Crystal record: In8Te2Se3S3 (Pm)

The starting structure is that of InSe (P-6m2), with 1/4 of the Se replaced by Te and 3/8 of the Se replaced by S in one ordered arrangement.

PBE+D3(BJ): plane-wave DFT (GPAW), gave the structure
HSE06@PBE: hybrid DFT (GPAW), at the PBE+D3(BJ) geometry
PET-MAD-S 1.6+D3(BJ): machine-learned potential, relaxed for itself

Computing times, on virtual CPUs of a shared server
Method | k-points | One run
PBE+D3(BJ) (GPAW) | 4×6×2 | 5.2 min on 8 CPUs
HSE06@PBE (GPAW) | 2×4×1 | 5.1 min on 4 CPUs
PET-MAD-S 1.6+D3(BJ) | n/a | under 1 s on 1 CPU
One run is the wall time to compute the 16-atom cell from scratch, at fixed geometry with those k-points, plus any analysis of its bands, orbitals and charges, which differs between methods.

Spin-orbit coupling is left out of the properties listed below, though the crystal holds Te. The formation energy's elemental references include the S8 molecule.

The crystal is monoclinic (Pm). Its primitive cell in POSCAR format:
In8Te2Se3S3
1.0
6.9689 0 0.0007
0 4.041 0
-0.1897 0 16.7759
S Se In Te
3 3 8 2
Direct
0.1657 0.5 0.648
0.161 0.5 0.3461
0.3395 0 0.1519
0.8359 0.5 0.8433
0.3296 0 0.8384
0.6593 0 0.3402
0.0087 0 0.5804
0.0026 0 0.4137
0.174 0.5 0.9184
0.182 0.5 0.0846
0.488 0.5 0.5801
0.4892 0.5 0.4149
0.6638 0 0.9168
0.6597 0 0.082
0.8394 0.5 0.1719
0.6683 0 0.6694

Property | PBE+D3(BJ) | HSE06@PBE | PET-MAD-S 1.6+D3(BJ)
Band gap (eV) | 0.45 | 1.06 | n/a
Formation energy (eV/atom) | −0.464 | n/a | −0.636
Volume per atom (Å³) | 29.53 | n/a | 29.76
Bulk modulus (GPa) | n/a | n/a | 27

In PBE+D3(BJ) the gap is direct; the valence edge is mainly S p and Se p.

At 0 K, PET-MAD-S 1.6+D3(BJ) finds no imaginary vibration in a supercell of 64 atoms.